Tetragonal Ti2ZrZn3 from first principles

This crystal was modelled from Ti2NbZn3 (P4/mmm) by replacing Nb by Zr.

Method
We optimised the atoms and lattice with plane-wave r2SCAN, keeping the symmetry. For comparison we relaxed it with PBEsol.

Computing times, on virtual CPUs of a shared AMD EPYC server
Method | k-points | One run
r2SCAN | 14×14×4 | 47 s on 1 CPU
PBEsol | 14×14×4 | 36 s on 1 CPU
r2SCAN+SOC | 14×14×4 | 88 s on 2 CPUs
HSE06 | 13×13×4 | 43 s on 8 CPUs
PBEsol+DMFT (w2dynamics) | 14×14×6 | not given
One run is the wall time to compute the 6-atom cell from scratch, at fixed geometry with those k-points, plus any analysis of its bands, orbitals and charges, which differs between methods. DMFT's k-points and times are for primitive cells, which can have fewer atoms, and one run covers its bands and all the iterations of its loop.

The cell's proportions changed by 36% as it relaxed.

Structure
data_Ti2ZrZn3
_symmetry_space_group_name_H-M 'P4/mmm'
_symmetry_Int_Tables_number 123
_cell_length_a 3.184
_cell_length_b 3.184
_cell_length_c 9.604
_cell_angle_alpha 90
_cell_angle_beta 90
_cell_angle_gamma 90
loop_
_atom_site_label
_atom_site_fract_x
_atom_site_fract_y
_atom_site_fract_z
Ti1 0 0 0.3415
Zn1 0.5 0.5 0.5
Zn2 0.5 0.5 0.1875
Zr1 0 0 0

Properties
Property | r2SCAN | PBEsol
Formation energy (eV/atom) | −0.260 | −0.240
Volume per atom (Å³) | 16.23 | 15.85
Bulk modulus (GPa) | n/a | 123
Shear modulus (GPa) | n/a | 51
Highest TO phonon at Γ (cm⁻¹) | n/a | 244

It has no band gap in r2SCAN. It has none in HSE06 either. The machine-learned potential SevenNet-0 has no result, as it relaxes the crystal to another structure. Dynamical mean-field theory (PBEsol+DMFT in w2dynamics; U = 3.7 eV and J = 0.57 eV on Ti d) describes the paramagnet at 600 K. Such results depend on U and J. The paramagnet is a Fermi liquid. It has a mass enhancement of 1.2 and no large unscreened d moment.

Stability
At 0 K, PBEsol finds no imaginary vibration at the zone centre.